CaHP (Pnma)

This crystal was built from SrHN (Pnma) by replacing Sr by Ca, then replacing N by P.

r2SCAN: meta-GGA DFT, gave the structure
HSE06: hybrid DFT, at the r2SCAN geometry
PBEsol: plane-wave DFT, relaxed for itself
PET-MAD-S 1.6: machine-learned potential, relaxed for itself

Computing times, on virtual CPUs of a shared AMD EPYC server
Method | k-points | One run
r2SCAN | 3×6×4 | 34 s on 1 CPU
PBEsol | 3×6×4 | 20 s on 1 CPU
r2SCAN+D4 | 3×6×4 | 17 s on 1 CPU
HSE06 | 2×3×2 | 32 s on 1 CPU
PET-MAD-S 1.6 | n/a | under 1 s on 1 CPU
One run is the wall time to compute the 12-atom cell from scratch, at fixed geometry with those k-points, plus any analysis of its bands, orbitals and charges, which differs between methods.

The formation energy's elemental references include orthorhombic P.

The crystal is orthorhombic (Pnma). Its primitive cell in fractional coordinates:
a, b, c = 7.995, 4.437, 6.006 Å; α, β, γ = 90°, 90°, 90°
H 0.975 0.25 0.6066
H 0.025 0.75 0.3934
H 0.525 0.75 0.1066
H 0.475 0.25 0.8934
P 0.1285 0.25 0.7311
P 0.8715 0.75 0.2689
P 0.3715 0.75 0.2311
P 0.6285 0.25 0.7689
Ca 0.1249 0.25 0.2216
Ca 0.8751 0.75 0.7784
Ca 0.3751 0.75 0.7216
Ca 0.6249 0.25 0.2784

At 0 K, r2SCAN finds no imaginary vibration at the zone centre.

Property | Method and value
Band gap (eV) | r2SCAN gives 1.00, HSE06 gives 1.47, PBEsol gives 0.49
Formation energy (eV/atom) | r2SCAN gives −0.864, PBEsol gives −0.764, PET-MAD-S 1.6 gives −0.848
Volume per atom (Å³) | r2SCAN gives 17.75, PBEsol gives 16.97, PET-MAD-S 1.6 gives 17.65
Bulk modulus (GPa) | PBEsol gives 47, PET-MAD-S 1.6 gives 48
Harmonic-mean electron mass (m_e) | PBEsol gives 0.468
Harmonic-mean hole mass (m_e) | r2SCAN gives 0.36, PBEsol gives 0.31
Shear modulus (GPa) | PBEsol gives 29, PET-MAD-S 1.6 gives 32

In r2SCAN the gap is nearly direct; the valence edge is mainly P p; the conduction edge is mainly Ca d and P p.